Relaxed structures: In2AlP3

A uniaxial stress strained In2AlP3 along [0001]. Positive strain is tensile. Indices refer to the conventional cell of the ordered crystal (P3m1). On the cubic axes of the simpler crystal in which Al and In aren't told apart, [0001] is of the type <111>. The atoms and the rest of the lattice relaxed, so that the only stress is the imposed one.

In2AlP3 (P3m1), -1.6% uniaxial strain along [0001], relaxed in PBE (GPAW):
{"group": "P3m1", "cell": {"a": 4.114, "c": 9.896}, "sites": [["Al", "1a", 0, 0, 0.0011], ["In", "1b", "1/3", "2/3", 0.3272], ["In", "1c", "2/3", "1/3", 0.6738], ["P", "1a", 0, 0, 0.7629], ["P", "1b", "1/3", "2/3", 0.0682], ["P", "1c", "2/3", "1/3", 0.4169]]}

In2AlP3 (P3m1), -0.8% uniaxial strain along [0001], relaxed in PBE (GPAW):
{"group": "P3m1", "cell": {"a": 4.107, "c": 9.976}, "sites": [["Al", "1a", 0, 0, 0.0005], ["In", "1b", "1/3", "2/3", 0.3267], ["In", "1c", "2/3", "1/3", 0.6732], ["P", "1a", 0, 0, 0.7634], ["P", "1b", "1/3", "2/3", 0.0688], ["P", "1c", "2/3", "1/3", 0.4174]]}

In2AlP3 (P3m1), +0.8% uniaxial strain along [0001], relaxed in PBE (GPAW):
{"group": "P3m1", "cell": {"a": 4.093, "c": 10.137}, "sites": [["Al", "1a", 0, 0, 0.9995], ["In", "1b", "1/3", "2/3", 0.3257], ["In", "1c", "2/3", "1/3", 0.6721], ["P", "1a", 0, 0, 0.7644], ["P", "1b", "1/3", "2/3", 0.0699], ["P", "1c", "2/3", "1/3", 0.4184]]}

In2AlP3 (P3m1), +1.6% uniaxial strain along [0001], relaxed in PBE (GPAW):
{"group": "P3m1", "cell": {"a": 4.086, "c": 10.217}, "sites": [["Al", "1a", 0, 0, 0.999], ["In", "1b", "1/3", "2/3", 0.3253], ["In", "1c", "2/3", "1/3", 0.6716], ["P", "1a", 0, 0, 0.7648], ["P", "1b", "1/3", "2/3", 0.0704], ["P", "1c", "2/3", "1/3", 0.4188]]}

In2AlP3 (P3m1), +1.6% uniaxial strain along [0001], other dimensions held, relaxed in PBE (GPAW):
{"group": "P3m1", "cell": {"a": 4.099, "c": 10.217}, "sites": [["Al", "1a", 0, 0, 0.9991], ["In", "1b", "1/3", "2/3", 0.3256], ["In", "1c", "2/3", "1/3", 0.6718], ["P", "1a", 0, 0, 0.7646], ["P", "1b", "1/3", "2/3", 0.0703], ["P", "1c", "2/3", "1/3", 0.4187]]}
